Relaxed structures: Zr3SiO8

One point defect at a time was put into Zr3SiO8: Zr vacancy (8-fold site); Zr vacancy (4-fold site). The perfect cell has 24 atoms. Its lattice was held, and the atoms relaxed.

A neutral Zr vacancy (8-fold site) in Zr3SiO8 (I-42m), 24-atom cell, spin-polarized, relaxed in r2SCAN:
{"group": "Amm2", "cell": {"a": 7.024, "b": 7.024, "c": 10.455}, "sites": [["O", "4c", 0.1983, 0, 0.5804], ["O", "4c", 0.2068, 0, 0.8389], ["O", "4c", 0.315, 0, 0.3408], ["O", "4c", 0.3262, 0, 0.1036], ["O", "4d", 0, 0.1806, 0.3956], ["O", "4d", 0, 0.2006, 0.1566], ["O", "4e", 0.5, 0.1768, 0.6642], ["O", "4e", 0.5, 0.2029, 0.9208], ["Si", "2a", 0, 0, 0.497], ["Si", "2b", 0.5, 0, 0.9971], ["Zr", "2b", 0.5, 0, 0.4991], ["Zr", "8f", 0.2396, 0.2494, 0.7512]]}

A neutral Zr vacancy (8-fold site) in Zr3SiO8 (I-42m), 24-atom cell, spin-polarized, relaxed in PBEsol:
{"group": "Amm2", "cell": {"a": 7.002, "b": 7.002, "c": 10.393}, "sites": [["O", "4c", 0.2002, 0, 0.5806], ["O", "4c", 0.2108, 0, 0.8386], ["O", "4c", 0.315, 0, 0.3422], ["O", "4c", 0.3209, 0, 0.1061], ["O", "4d", 0, 0.1821, 0.393], ["O", "4d", 0, 0.2058, 0.1521], ["O", "4e", 0.5, 0.18, 0.6652], ["O", "4e", 0.5, 0.2043, 0.9228], ["Si", "2a", 0, 0, 0.4954], ["Si", "2b", 0.5, 0, 0.0015], ["Zr", "2b", 0.5, 0, 0.5019], ["Zr", "8f", 0.2393, 0.2491, 0.25]]}

A neutral Zr vacancy (4-fold site) in Zr3SiO8 (I-42m), 24-atom cell, spin-polarized, relaxed in r2SCAN:
23
Lattice="-2.4832 2.4832 5.2276 2.4832 -2.4832 5.2276 4.9664 4.9664 0" pbc="T T T"
O 1.264 1.683 0.766
O 3.543 3.319 0.954
Zr 2.483 4.966 2.624
Zr 4.966 2.483 2.712
O 1.528 1.484 3.531
O 3.296 3.415 3.562
O -0.845 1.045 4.339
O 0.845 3.921 4.339
O 4.166 1.237 4.403
O 5.767 3.729 4.403
Zr 2.518 -2.425 5.222
Si 4.929 0.043 5.227
Zr 2.449 2.425 5.222
Si 5.004 4.923 5.227
O 1.219 0.8 5.993
O 3.906 4.131 6.181
O -1.476 1.525 6.871
O 3.4 1.651 6.938
O 6.533 3.316 6.938
O 1.476 3.442 6.871
Zr 2.483 0 7.748
O 0.955 0.999 8.759
O 4.154 4.035 8.79

A neutral Zr vacancy (4-fold site) in Zr3SiO8 (I-42m), 24-atom cell, spin-polarized, relaxed in PBEsol:
23
Lattice="-2.4754 2.4754 5.1965 2.4754 -2.4754 5.1965 4.9508 4.9508 0" pbc="T T T"
O 1.276 1.652 0.792
O 3.487 3.385 0.939
Zr 2.475 4.951 2.604
Zr 4.951 2.475 2.658
O 3.315 3.411 3.542
O 1.484 1.528 3.569
O -0.905 0.996 4.306
O 0.905 3.955 4.306
O 4.121 1.219 4.354
O 5.78 3.732 4.354
Zr 2.517 -2.433 5.196
Si 0.049 -0.039 5.193
Si 4.902 0.039 5.193
Zr 2.434 2.433 5.196
O 1.2 0.823 5.989
O 3.939 4.041 6.136
O 1.511 3.485 6.78
O 3.439 6.416 6.78
O 3.395 1.623 6.891
O 6.507 3.328 6.891
Zr 2.475 0 7.746
O 4.111 4.016 8.738
O 0.992 0.947 8.766
